Pb2SnZnS4 (Pm)

The starting structure is that of PbS (P2_1/m), with 1/4 of the Pb replaced by Sn and 1/4 of the Pb replaced by Zn in one ordered arrangement.

How was it computed?
We optimised the atoms and lattice with plane-wave HSE06 in VASP, keeping the symmetry. We then ran GLLB-SC (GPAW) on the result. For comparison we relaxed it with r2SCAN (VASP) and the machine-learned potential PET-OMAD-S.

Computing times, on virtual CPUs of a shared Intel Xeon server
Method | k-points | One run
HSE06 (VASP) | 3×4×2 | not given
r2SCAN (VASP) | 4×6×3 | not given
GLLB-SC (GPAW) | 4×6×3 | 62 s on 4 CPUs
MS0 (VASP) | 4×6×3 | not given
r2SCANh (VASP) | 2×4×2 | not given
PET-OMAD-S | n/a | under 1 s on 1 CPU
One run is the wall time to compute the 8-atom cell from scratch, at fixed geometry with those k-points, plus any analysis of its bands, orbitals and charges, which differs between methods. Semilocal runs correct the energies, forces and stresses of HSE06 (VASP) for a coarse k-mesh, and a single run's time leaves them out.

Spin-orbit coupling is left out of the properties listed below, though the crystal holds Pb. The formation energy's elemental references include the S8 molecule. The HSE06 k-mesh is coarse, which can put its gap about 0.05 eV off.

Where are the atoms?
The crystal is monoclinic (Pm). Its primitive cell in POSCAR format:
Pb2SnZnS4
1.0
6.9314 0 -1.1294
0 3.8407 0
-2.7965 0 9.0968
S Zn Sn Pb
4 1 1 2
Direct
0.812 0 0.9337
0.3865 0.5 0.0272
0.3114 0.5 0.6268
0.6507 0 0.48
0.5321 0 0.6764
0.7855 0.5 0.1095
0.3635 0.5 0.3395
0.1582 0 0.8069

Zn has 4 S at 2.36 to 2.38 Å; Sn has 3 S at 2.55 to 2.61 Å; Pb has 4 S at 2.67 to 3.07 Å.

What is known of its stability?
At 0 K, PET-OMAD-S finds it unstable against strain.

What does the calculation predict?
Property | Method and value
Band gap (eV) | HSE06 gives 1.92, r2SCAN gives 1.47, GLLB-SC gives 2.48
Formation energy (eV/atom) | HSE06 gives −0.505, r2SCAN gives −0.586, PET-OMAD-S gives −0.474
Volume per atom (Å³) | HSE06 gives 28.75, r2SCAN gives 28.15, PET-OMAD-S gives 26.89
Harmonic-mean electron mass (m_e) | HSE06 gives 0.518, r2SCAN gives 0.520
Harmonic-mean hole mass (m_e) | HSE06 gives 0.64, r2SCAN gives 0.65

In HSE06 the gap is indirect.